Relaxed structures: K3Cu3As2

One point defect at a time was put into K3Cu3As2: Cu vacancy; Cu-on-As antisite. The perfect cell has 32 atoms. Its lattice was held, and the atoms relaxed.

K3Cu3As2 (R-3m), relaxed in r2SCAN:
{"group": "R-3m", "cell": {"a": 5.742, "c": 20.53}, "sites": [["As", "6c", 0, 0, 0.2469], ["Cu", "9d", 0, 0.5, 0.5], ["K", "3a", 0, 0, 0], ["K", "6c", 0, 0, 0.4103]]}

A neutral Cu vacancy in K3Cu3As2 (R-3m), 32-atom cell, relaxed in r2SCAN:
{"group": "C2/m", "cell": {"a": 15.208, "b": 11.484, "c": 9.528, "beta": 110.06}, "sites": [["As", "4i", 0.0022, 0.5, 0.2453], ["As", "4i", 0.0126, 0, 0.2614], ["As", "8j", 0.2474, 0.2507, 0.2518], ["Cu", "2b", 0, 0.5, 0], ["Cu", "4f", 0.25, 0.25, 0.5], ["Cu", "8j", 0.1242, 0.375, 0.2473], ["Cu", "8j", 0.1306, 0.1281, 0.2728], ["K", "4h", 0, 0.2471, 0.5], ["K", "4i", 0.159, 0.5, 0.5865], ["K", "4i", 0.1627, 0, 0.6045], ["K", "4i", 0.2401, 0.5, 0.9898], ["K", "8j", 0.086, 0.2385, 0.9119]]}

A neutral Cu vacancy in K3Cu3As2 (R-3m), 32-atom cell, relaxed in PBEsol:
{"group": "C2/m", "cell": {"a": 15.089, "b": 11.353, "c": 9.441, "beta": 110.28}, "sites": [["As", "4i", 0.0015, 0.5, 0.2463], ["As", "4i", 0.011, 0, 0.261], ["As", "8j", 0.2482, 0.2505, 0.2508], ["Cu", "2b", 0, 0.5, 0], ["Cu", "4f", 0.25, 0.25, 0.5], ["Cu", "8j", 0.124, 0.3746, 0.2473], ["Cu", "8j", 0.1307, 0.1274, 0.2722], ["K", "4h", 0, 0.247, 0.5], ["K", "4i", 0.1592, 0.5, 0.5863], ["K", "4i", 0.1634, 0, 0.6036], ["K", "4i", 0.2398, 0.5, 0.9907], ["K", "8j", 0.0857, 0.239, 0.9119]]}

A neutral Cu-on-As antisite in K3Cu3As2 (R-3m), 32-atom cell, relaxed in r2SCAN:
{"group": "R3m", "cell": {"a": 11.484, "c": 20.53}, "sites": [["As", "3a", 0, 0, 0.7545], ["As", "9b", 0.1689, 0.3378, 0.5836], ["As", "9b", 0.1702, 0.3404, 0.0906], ["Cu", "3a", 0, 0, 0.2458], ["Cu", "9b", 0.0696, 0.1391, 0.1483], ["Cu", "9b", 0.1655, 0.0827, 0.8353], ["Cu", "18c", 0.0048, 0.2506, 0.5025], ["K", "3a", 0, 0, 0.4146], ["K", "3a", 0, 0, 0.5914], ["K", "3a", 0, 0, 0.9916], ["K", "9b", 0.0013, 0.5007, 0.41], ["K", "9b", 0.1676, 0.3352, 0.3397], ["K", "9b", 0.1732, 0.3464, 0.9216]]}

A neutral Cu-on-As antisite in K3Cu3As2 (R-3m), 32-atom cell, relaxed in PBEsol:
{"group": "R3m", "cell": {"a": 11.353, "c": 20.386}, "sites": [["As", "3a", 0, 0, 0.7533], ["As", "9b", 0.1683, 0.3366, 0.5836], ["As", "9b", 0.1695, 0.3389, 0.0884], ["Cu", "3a", 0, 0, 0.2486], ["Cu", "9b", 0.0707, 0.1414, 0.151], ["Cu", "9b", 0.1655, 0.0828, 0.835], ["Cu", "18c", 0.0024, 0.2502, 0.5023], ["K", "3a", 0, 0, 0.4161], ["K", "3a", 0, 0, 0.5912], ["K", "3a", 0, 0, 0.9931], ["K", "9b", 0.0015, 0.5008, 0.41], ["K", "9b", 0.1673, 0.3345, 0.3391], ["K", "9b", 0.1724, 0.3449, 0.9208]]}
